Relaxed structures: Se

Biaxial strain was applied to pure Se in the (0001) plane. Positive strain is tensile. The atoms and the rest of the lattice relaxed, so that the only stress is the imposed one.

Se (P3121), -0.75% biaxial strain in the (0001) plane, relaxed in PBE+D3(BJ) (GPAW):
{"group": "P3_121", "cell": {"a": 4.013, "c": 5.154}, "sites": [["Se", "3a", 0, 0.251, "2/3"]]}

Se (P3121), +0.75% biaxial strain in the (0001) plane, relaxed in PBE+D3(BJ) (GPAW):
{"group": "P3_121", "cell": {"a": 4.074, "c": 5.111}, "sites": [["Se", "3a", 0, 0.2477, "2/3"]]}

Se (P3121), +1.5% biaxial strain in the (0001) plane, relaxed in PBE+D3(BJ) (GPAW):
{"group": "P3_121", "cell": {"a": 4.104, "c": 5.091}, "sites": [["Se", "3a", 0, 0.2461, "2/3"]]}

Se (P3121), +1.5% biaxial strain in the (0001) plane, other dimensions held, relaxed in PBE+D3(BJ) (GPAW):
{"group": "P3_121", "cell": {"a": 4.104, "c": 5.133}, "sites": [["Se", "3a", 0, 0.2445, "2/3"]]}
